Relaxed structures: Y3TaO7

A uniaxial stress strained Y3TaO7 along [010]. Positive strain is tensile. The atoms and the rest of the lattice relaxed, so that the only stress is the imposed one.

Y3TaO7 (C2221), -2% uniaxial strain along [010], relaxed in PBEsol (VASP):
{"group": "C222_1", "cell": {"a": 7.51, "b": 10.229, "c": 7.438}, "sites": [["O", "4b", 0, 0.0686, 0.75], ["O", "4b", 0, 0.3613, 0.75], ["O", "4b", 0, 0.3699, 0.25], ["O", "8c", 0.1811, 0.1295, 0.4561], ["O", "8c", 0.2066, 0.1241, 0.0236], ["Ta", "4a", 0.0007, 0, 0.5], ["Y", "4a", 0.0324, 0.5, 0.5], ["Y", "8c", 0.232, 0.2312, 0.7413]]}

Y3TaO7 (C2221), -1% uniaxial strain along [010], relaxed in PBEsol (VASP):
{"group": "C222_1", "cell": {"a": 7.486, "b": 10.334, "c": 7.418}, "sites": [["O", "4b", 0, 0.0689, 0.75], ["O", "4b", 0, 0.3611, 0.75], ["O", "4b", 0, 0.3705, 0.25], ["O", "8c", 0.1812, 0.1291, 0.456], ["O", "8c", 0.2065, 0.1236, 0.0239], ["Ta", "4a", 0.001, 0, 0.5], ["Y", "4a", 0.0323, 0.5, 0.5], ["Y", "8c", 0.2322, 0.2316, 0.7412]]}

Y3TaO7 (C2221), +1% uniaxial strain along [010], relaxed in PBEsol (VASP):
{"group": "C222_1", "cell": {"a": 7.445, "b": 10.542, "c": 7.379}, "sites": [["O", "4b", 0, 0.0695, 0.75], ["O", "4b", 0, 0.3606, 0.75], ["O", "4b", 0, 0.3717, 0.25], ["O", "8c", 0.1809, 0.1286, 0.4555], ["O", "8c", 0.2063, 0.1227, 0.0242], ["Ta", "4a", 0.0016, 0, 0.5], ["Y", "4a", 0.033, 0.5, 0.5], ["Y", "8c", 0.2324, 0.2323, 0.741]]}

Y3TaO7 (C2221), +2% uniaxial strain along [010], relaxed in PBEsol (VASP):
{"group": "C222_1", "cell": {"a": 7.427, "b": 10.647, "c": 7.36}, "sites": [["O", "4b", 0, 0.0697, 0.75], ["O", "4b", 0, 0.3602, 0.75], ["O", "4b", 0, 0.3723, 0.25], ["O", "8c", 0.1807, 0.1284, 0.4552], ["O", "8c", 0.2062, 0.1222, 0.0244], ["Ta", "4a", 0.002, 0, 0.5], ["Y", "4a", 0.0335, 0.5, 0.5], ["Y", "8c", 0.2326, 0.2326, 0.7408]]}

Y3TaO7 (C2221), +2% uniaxial strain along [010], other dimensions held, relaxed in PBEsol (VASP):
{"group": "C222_1", "cell": {"a": 7.466, "b": 10.647, "c": 7.398}, "sites": [["O", "4b", 0, 0.0687, 0.75], ["O", "4b", 0, 0.3597, 0.75], ["O", "4b", 0, 0.3726, 0.25], ["O", "8c", 0.1788, 0.1289, 0.4551], ["O", "8c", 0.2063, 0.1222, 0.0238], ["Ta", "4a", 0.002, 0, 0.5], ["Y", "4a", 0.0358, 0.5, 0.5], ["Y", "8c", 0.2327, 0.2327, 0.7406]]}
